Cd4Zn2Se3S3 (Pc)

Cd4Zn2Se3S3 was modelled from Cd2ZnS3 (P3m1; itself made from CdS by substitution) by making a 2 + 2 superlattice of S and Se (11-20) planes.

We optimised the atoms and lattice with plane-wave PBEsol in Quantum ESPRESSO, keeping the symmetry. We then ran revPBE+D3(BJ) (VASP) on the result. For comparison we relaxed it with the machine-learned potential PET-OMAD-S.

Computing times, on virtual CPUs of a shared server
Method | k-points | One run
PBEsol (Quantum ESPRESSO) | 3×3×2 | 8.9 min on 8 CPUs
revPBE+D3(BJ) (VASP) | 3×3×2 | not given
PET-OMAD-S | n/a | under 1 s on 1 CPU
One run is the wall time to compute the 24-atom cell from scratch, at fixed geometry with those k-points, plus any analysis of its bands, orbitals and charges, which differs between methods.

The formation energy's elemental references include the S8 molecule.

data_Cd4Zn2Se3S3
_symmetry_space_group_name_H-M 'Pc'
_symmetry_Int_Tables_number 7
_cell_length_a 10.114
_cell_length_b 8.194
_cell_length_c 7.079
_cell_angle_alpha 90
_cell_angle_beta 90.04
_cell_angle_gamma 90
loop_
_atom_site_label
_atom_site_fract_x
_atom_site_fract_y
_atom_site_fract_z
Se1 0.7526 0.3697 0.4989
S1 0.7518 0.1188 0.0004
Se2 0.4018 0.6292 0.3325
S2 0.4019 0.12 0.3337
Se3 0.0986 0.3691 0.1662
S3 0.1011 0.1181 0.6671
Zn1 0.338 0.3647 0.1738
Zn2 0.3307 0.1156 0.6597
Cd1 0.0103 0.6335 0.0098
Cd2 0.0006 0.1171 0.9912
Cd3 0.6602 0.6329 0.3413
Cd4 0.6524 0.1179 0.3255

Band gap (eV): PBEsol gives 0.77, revPBE+D3(BJ) gives 1.04
Formation energy (eV/atom): PBEsol gives −0.613, PET-OMAD-S gives −0.622
Volume per atom (Å³): PBEsol gives 24.45, PET-OMAD-S gives 24.44
Bulk modulus (GPa): PET-OMAD-S gives 58

In PBEsol the gap is direct in this ordered cell; the valence edge is mainly Se p and S p.

At 0 K, PET-OMAD-S finds no imaginary vibration at the zone centre.